Computed properties of SrMgAg2Si2 (P-3m1)

This crystal was built from SrMgPt2Si2 (P-3m1) by replacing Pt by Ag.

Method
r2SCAN: meta-GGA DFT (our DFT code), gave the structure
HSE06: hybrid DFT (our DFT code), relaxed for itself

Computing times, on virtual CPUs of a shared AMD EPYC server
Method | k-points | One run
r2SCAN (our DFT code) | 11×11×6 | 68 s on 1 CPU
r2SCAN+SOC (our DFT code) | 11×11×6 | 1.8 min on 1 CPU
TM (VASP) | 11×11×6 | not given
HSE06 (our DFT code) | 9×9×5 | 38 s on 6 CPUs
One run is the wall time to compute the 6-atom cell from scratch, at fixed geometry with those k-points, plus any analysis of its bands, orbitals and charges, which differs between methods.

The plasma energy is the unscreened one, from the bands' slopes on the Fermi surface, which was sampled on a fine grid of its own, and not on the k-mesh. It is not the plasmon's energy, which is shifted by transitions between bands. Among metals that have been measured, Drude fits to optical data mostly come within 10% of such values for simple and noble metals. They are up to about 40% lower for transition metals and their compounds, and lower still for strongly correlated ones. The mean over directions is a root mean square. The resistivity is only the part that phonons cause in a perfect, ordered crystal, by the Boltzmann equation with harmonic phonons and no thermal expansion. In tests, half of 74 compounds measured 1.1 to 2 times r2SCAN's value, or 1.2 to 2.1 times PBEsol's, in part from their defects. A quarter measured more, carbides often several times as much, and a few about a third less than was computed. The mean over directions is the inverse of the mean conductivity, and is near a polycrystal's value. HSE06 tends to make a metal's bands too wide and its moments too large, so a GGA is often nearer to measurement.

Structure
{"space_group": "P-3m1 (No. 164)", "abc_angstrom": [4.396, 4.396, 7.446], "angles": [90, 90, 120], "sites": [["Mg", "1b", 0, 0, 0.5], ["Si", "2d", 0.6667, 0.3333, 0.2824], ["Sr", "1a", 0, 0, 0], ["Ag", "2d", 0.3333, 0.6667, 0.3249]]}

Stability
At 0 K, r2SCAN finds no imaginary vibration in a supercell of 192 atoms.

Properties
Method | Formation energy (eV/atom) | Volume per atom (Å³) | Resistivity from phonons at 300 K (mean over directions), in μΩ cm | Drude plasma energy (mean over directions), in eV
r2SCAN | −0.216 | 20.77 | 21.9 | 4.72
HSE06 | −0.178 | 20.84 | n/a | n/a

It has no band gap in r2SCAN. It has none in HSE06 either.